Relaxed structures: U2Co3Si

Biaxial strain was applied to U2Co3Si in the (0001) plane. Positive strain is tensile. Indices refer to the conventional cell of the ordered crystal (P63/mmc). The atoms and the rest of the lattice relaxed, so that the only stress is the imposed one.

U2Co3Si (P63/mmc), +1.2% biaxial strain in the (0001) plane, spin-polarized, relaxed in PBEsol:
{"group": "P6_3/mmc", "cell": {"a": 5.098, "c": 7.37}, "sites": [["Co", "6h", 0.1673, 0.3346, 0.75], ["Si", "2a", 0, 0, 0], ["U", "4f", "1/3", "2/3", 0.0701]]}

U2Co3Si (P63/mmc), +1.2% biaxial strain in the (0001) plane, spin-polarized, relaxed in r2SCAN (doubtful):
{"group": "P6_3/mmc", "cell": {"a": 5.189, "c": 7.35}, "sites": [["Co", "6h", 0.1675, 0.335, 0.75], ["Si", "2a", 0, 0, 0], ["U", "4f", "1/3", "2/3", 0.073]]}

U2Co3Si (P63/mmc), +2.4% biaxial strain in the (0001) plane, spin-polarized, relaxed in PBEsol:
{"group": "P6_3/mmc", "cell": {"a": 5.158, "c": 7.309}, "sites": [["Co", "6h", 0.1676, 0.3351, 0.75], ["Si", "2a", 0, 0, 0], ["U", "4f", "1/3", "2/3", 0.0691]]}

U2Co3Si (P63/mmc), +2.4% biaxial strain in the (0001) plane, spin-polarized, relaxed in r2SCAN (doubtful):
{"group": "P6_3/mmc", "cell": {"a": 5.251, "c": 7.299}, "sites": [["Co", "6h", 0.1678, 0.3356, 0.75], ["Si", "2a", 0, 0, 0], ["U", "4f", "1/3", "2/3", 0.0717]]}

U2Co3Si (P63/mmc), +3.6% biaxial strain in the (0001) plane, spin-polarized, relaxed in PBEsol:
{"group": "P6_3/mmc", "cell": {"a": 5.218, "c": 7.245}, "sites": [["Co", "6h", 0.1679, 0.3359, 0.75], ["Si", "2a", 0, 0, 0], ["U", "4f", "1/3", "2/3", 0.0682]]}

U2Co3Si (P63/mmc), +3.6% biaxial strain in the (0001) plane, spin-polarized, relaxed in r2SCAN (doubtful):
{"group": "P6_3/mmc", "cell": {"a": 5.312, "c": 7.249}, "sites": [["Co", "6h", 0.1681, 0.3362, 0.75], ["Si", "2a", 0, 0, 0], ["U", "4f", "1/3", "2/3", 0.0703]]}

U2Co3Si (P63/mmc), +3.6% biaxial strain in the (0001) plane, other dimensions held, spin-polarized, relaxed in PBEsol:
{"group": "P6_3/mmc", "cell": {"a": 5.218, "c": 7.436}, "sites": [["Co", "6h", 0.1674, 0.3349, 0.75], ["Si", "2a", 0, 0, 0], ["U", "4f", "1/3", "2/3", 0.0703]]}

U2Co3Si (P63/mmc), +3.6% biaxial strain in the (0001) plane, other dimensions held, spin-polarized, relaxed in r2SCAN (doubtful):
{"group": "P6_3/mmc", "cell": {"a": 5.312, "c": 7.403}, "sites": [["Co", "6h", 0.1677, 0.3354, 0.75], ["Si", "2a", 0, 0, 0], ["U", "4f", "1/3", "2/3", 0.0727]]}
